Computed properties of TiCo2Cu (P3m1)

This crystal was built from IrCo2Cu (P3m1; itself made from Co by substitution) by replacing Ir by Ti.

Method
PBEsol: plane-wave DFT (VASP), gave the structure
SevenNet-0: machine-learned potential, relaxed for itself

Computing times, on virtual CPUs of a shared server
Method | k-points | One run
PBEsol (VASP) | 17×17×5 | 2.1 min on 2 CPUs
r2SCAN (VASP) | 17×17×5 | 8.9 min on 2 CPUs
SevenNet-0 | n/a | under 1 s on 1 CPU
One run is the wall time to compute the 4-atom cell from scratch, at fixed geometry with those k-points, plus any analysis of its bands, orbitals and charges, which differs between methods.

A machine-learned potential finds that this structure, once disturbed, distorts and gains at least 120 meV per atom. The plasma energy is the unscreened one, from the bands' slopes on the Fermi surface, which was sampled on a fine grid of its own, and not on the k-mesh. It is not the plasmon's energy, which is shifted by transitions between bands. Among metals that have been measured, Drude fits to optical data mostly come within 10% of such values for simple and noble metals. They are up to about 40% lower for transition metals and their compounds, and lower still for strongly correlated ones. The mean over directions is a root mean square, and can be far from the value in any one direction: here the values in the basal plane and along c differ by a factor of up to 1.6. Bulk TiCo2Cu was computed with parallel spins. At its relaxed geometry under PBEsol, the lower of two antiparallel starts ends within 15 meV per magnetic atom, so the true order is left open.

Properties
Method | Formation energy (eV/atom) | Spin moment per atom (μB) | Volume per atom (Å³) | Drude plasma energy (mean over directions), in eV
PBEsol | 0.100 | 0.74 | 11.85 | 4.37
SevenNet-0 | 0.027 | n/a | 12.26 | n/a

It has no band gap in PBEsol, and the states at the Fermi level are mainly Co d and Ti d.

Stability
At 0 K, SevenNet-0 finds no imaginary vibration in a supercell of 64 atoms. In PBEsol it is unstable against its elements.

Structure
The crystal is trigonal, P3m1 (No. 156), with a = 2.540 Å, c = 8.486 Å. Its sites are Co 1a (0, 0, 0.106), 1b (1/3, 2/3, 0.884); Cu 1a (0, 0, 0.640); Ti 1b (1/3, 2/3, 0.370).